SrCr2Sb2 (P-3m1)

This crystal was modelled from SrMn2Sb2 (P-3m1) by replacing Mn by Cr.

How was it computed?
We optimised the atoms and lattice with plane-wave PBEsol in our DFT code, keeping the symmetry. For comparison we relaxed it with the hybrid HSE06 (our DFT code), the machine-learned potential PET-OMat-S and r2SCAN (VASP).

Computing times, on virtual CPUs of a shared AMD EPYC server
Method | k-points | One run
PBEsol (our DFT code) | 10×10×5 | 56 s on 1 CPU
r2SCAN (VASP) | 10×10×5 | not given
MS-B86bl (VASP) | 10×10×5 | not given
HSE06 (our DFT code) | 8×8×4 | 54 s on 8 CPUs
HSE12s (our DFT code) | 8×8×4 | 50 s on 8 CPUs
PET-OMat-S | n/a | under 1 s on 1 CPU
PBEsol+DMFT (w2dynamics) | 10×10×6 | not given
One run is the wall time to compute the 5-atom cell from scratch, at fixed geometry with those k-points, plus any analysis of its bands, orbitals and charges, which differs between methods. DMFT's k-points and times are for primitive cells, which can have fewer atoms, and one run covers its bands and all the iterations of its loop.

HSE06 tends to make a metal's bands too wide and its moments too large, so a GGA is often nearer to measurement. The density of states is a broadened average over interpolated bands, and can be 20% or more from the value at the Fermi level itself. Bulk SrCr2Sb2 was computed with parallel spins. At its relaxed geometry under PBEsol, the lower of two antiparallel starts ends within 15 meV per magnetic atom, so the true order is left open.

Where are the atoms?
The crystal is trigonal, P-3m1 (No. 164), with a = 4.526 Å, c = 7.537 Å. Its sites are Cr 2d (1/3, 2/3, 0.372); Sr 1a (0, 0, 0); Sb 2d (2/3, 1/3, 0.271).

What does the calculation predict?
Property | PBEsol | HSE06 | PET-OMat-S | r2SCAN
Formation energy (eV/atom) | −0.022 | −0.498 | −0.103 | −0.461
Spin moment per atom (μB) | 1.59 | 1.60 | n/a | 1.60
Volume per atom (Å³) | 26.74 | 28.26 | 28.19 | 28.17
Bulk modulus (GPa) | 50 | 46 | 44 | n/a
Density of states at E_F (states/eV per atom) | 0.38 | 0.23 | n/a | 0.30
Shear modulus (GPa) | 21 | 21 | 17 | n/a
Debye temperature from elasticity (K) | 221 | 220 | 198 | n/a
Highest phonon at Γ (cm⁻¹) | 207 | 198 | 182 | 199

It has no band gap in PBEsol, and the states at the Fermi level are mainly Cr d and Sb p. It has none in HSE06 or HSE12s either. LDA in the program VASP disagrees on the density of states at E_F, giving 0.74 states/eV per atom. Dynamical mean-field theory (PBEsol+DMFT in w2dynamics; U = 4.5 eV and J = 0.7 eV on Cr d; a static U of 2 eV on Sb p) describes the paramagnet at 600 K. Such results depend on U and J, and some true Mott insulators stay metals. The paramagnet is a bad metal, in which d electrons of Cr scatter too strongly to form quasiparticles, so it has no mass enhancement. It has unscreened d moments of up to 4.1 μB.

What is known of its stability?
At 0 K, PBEsol finds no imaginary vibration at the zone centre.